Relaxed structures: RbKAuP

In RbKAuP, one Au atom in 8 was replaced by Zn or Pb. All runs used one cell of 32 atoms, in which the atoms and the lattice relaxed.

RbKAuP (P21/m), relaxed in r2SCAN (VASP):
{"group": "P2_1/m", "cell": {"a": 6.155, "b": 6.315, "c": 6.392, "beta": 106.85}, "sites": [["Au", "2a", 0, 0, 0], ["K", "2e", 0.1891, 0.25, 0.5092], ["P", "2e", 0.2254, 0.75, 0.2547], ["Rb", "2e", 0.4616, 0.75, 0.8235]]}

RbKAuP (P21/m), relaxed in PBEsol (VASP):
{"group": "P2_1/m", "cell": {"a": 6.133, "b": 6.199, "c": 6.325, "beta": 106.53}, "sites": [["Au", "2a", 0, 0, 0], ["K", "2e", 0.1865, 0.25, 0.513], ["P", "2e", 0.2302, 0.75, 0.2554], ["Rb", "2e", 0.4628, 0.75, 0.8219]]}

Zn substituting for Au in RbKAuP (P21/m), 1 in 8, relaxed in r2SCAN (VASP):
32
Lattice="-4.3134 -6.1041 -6.2237 4.3323 -6.1432 6.2536 -7.9599 -0.0015 6.2347" pbc="T T T"
K -4.041 -4.62 -2.962
P -7.075 -4.578 -1.583
Rb -3.058 -7.63 -1.159
Zn 0.014 -9.185 0.022
Au -0.005 -6.315 -0.008
Au -6.132 -6.115 0.013
Au -6.133 -3.05 0.015
Au 0.005 -3.062 0.007
Au 0.034 -12.056 0.053
Rb -3.092 -4.612 1.125
Rb -3.127 -10.712 1.163
Rb -9.206 -4.599 1.185
P 0.926 -7.845 1.626
P -5.188 -7.652 1.609
P 0.859 -1.444 1.56
K -8.222 -7.609 2.988
K -2.058 -7.661 3.116
K -2.105 -1.525 3.083
K -5.873 -10.712 3.163
K -5.845 -4.6 3.167
K 0.245 -4.561 3.161
P -2.735 -4.614 4.633
P -8.858 -10.527 4.653
P -8.81 -4.681 4.69
Rb -4.805 -7.66 5.117
Rb -4.858 -1.514 5.125
Rb 1.333 -7.665 5.18
Au -1.817 -3.075 6.234
Au -1.809 -6.134 6.252
Rb -4.951 -4.603 7.323
P -0.883 -7.655 7.87
K -3.863 -7.707 9.342

Zn substituting for Au in RbKAuP (P21/m), 1 in 8, relaxed in PBEsol (VASP):
32
Lattice="-4.3079 -6.0151 -6.1736 4.3243 -6.048 6.1993 -7.9053 -0.0012 6.1533" pbc="T T T"
K -4.048 -4.548 -2.938
P -7.063 -4.511 -1.595
Rb -3.036 -7.519 -1.152
Au 0.031 -11.902 0.048
Zn 0.012 -9.047 0.019
Au -6.102 -6.024 -0.004
Au -6.103 -3.006 -0.002
Au 0.004 -3.016 0.006
Rb -3.12 -10.552 1.143
Rb -9.169 -4.529 1.144
Rb -3.087 -4.54 1.111
P 0.945 -7.704 1.607
P -5.142 -7.537 1.588
P 0.894 -1.435 1.562
K -8.156 -7.5 2.931
K -2.067 -1.501 3.025
K -5.852 -10.553 3.132
K -2.028 -7.543 3.059
K -5.83 -4.532 3.141
K 0.23 -4.494 3.146
P -8.826 -10.392 4.584
P -8.791 -4.597 4.604
P -2.735 -4.542 4.573
Rb -4.761 -7.544 5.049
Rb 1.339 -7.551 5.118
Rb -4.81 -1.493 5.055
Au -7.911 -6.193 6.144
Au -1.786 -6.04 6.183
Au -1.794 -3.027 6.168
Rb -4.912 -4.53 7.247
P -0.837 -7.539 7.792
K -3.803 -7.587 9.219

Pb substituting for Au in RbKAuP (P21/m), 1 in 8, relaxed in r2SCAN (VASP):
32
Lattice="-4.4751 -6.1651 -6.2438 4.3875 -6.1374 6.2718 -8.1078 -0.0688 6.2147" pbc="T T T"
K -4.283 -4.752 -2.85
P -7.347 -4.676 -1.58
Rb -3.362 -7.679 -1.164
Au -6.399 -6.198 0.021
Au -6.284 -3.164 -0.032
Pb -0.643 -9.093 0.513
Rb -3.419 -10.962 1.111
Rb -3.244 -4.683 1.148
Rb -9.586 -4.606 1.148
P -5.271 -1.641 1.524
P -5.471 -7.734 1.615
P 0.864 -1.501 1.593
K -6.056 -10.782 3.122
K -8.5 -7.735 3.096
K 0.312 -4.597 3.132
K -2.166 -1.616 3.059
K -2.136 -7.673 3.176
K -6.094 -4.691 3.175
P -8.971 -10.809 4.509
P -2.742 -4.666 4.622
P -9.13 -4.699 4.665
Rb -4.912 -7.749 5.074
Rb 1.406 -7.716 5.095
Rb -4.943 -1.541 5.133
Au -8.179 -12.297 6.234
Au -8.076 -6.2 6.207
Au -1.855 -6.227 6.226
Au -8.123 -3.139 6.209
Au -1.87 -3.108 6.228
Rb -4.987 -4.61 7.304
P -6.83 -7.558 7.8
K -3.863 -7.689 9.278

Pb substituting for Au in RbKAuP (P21/m), 1 in 8, relaxed in PBEsol (VASP):
32
Lattice="-4.4715 -6.0632 -6.1963 4.3888 -6.0336 6.2183 -8.0552 -0.062 6.1288" pbc="T T T"
K -4.287 -4.659 -2.822
P -7.336 -4.592 -1.588
Rb -3.324 -7.563 -1.156
Au -6.36 -6.093 -0.001
Au -6.26 -3.103 -0.044
Pb -0.62 -8.967 0.481
Rb -3.411 -10.751 1.107
Rb -3.238 -4.594 1.132
Rb -9.545 -4.533 1.117
P -5.22 -1.603 1.498
P -5.414 -7.603 1.59
P 0.904 -1.475 1.59
K -8.434 -7.603 3.017
K -2.117 -1.575 2.994
K -6.052 -10.602 3.098
K -2.097 -7.539 3.117
K -6.075 -4.606 3.145
K 0.297 -4.529 3.119
P -8.964 -10.659 4.41
P -9.1 -4.611 4.593
P -2.74 -4.578 4.556
Rb -4.86 -7.606 5.007
Rb 1.424 -7.579 5.036
Rb -4.892 -1.513 5.052
Au -8.131 -12.108 6.137
Au -8.026 -6.081 6.132
Au -8.06 -3.073 6.119
Au -1.821 -6.11 6.153
Au -1.846 -3.051 6.16
Rb -4.955 -4.527 7.214
P -6.766 -7.433 7.698
K -3.807 -7.567 9.14
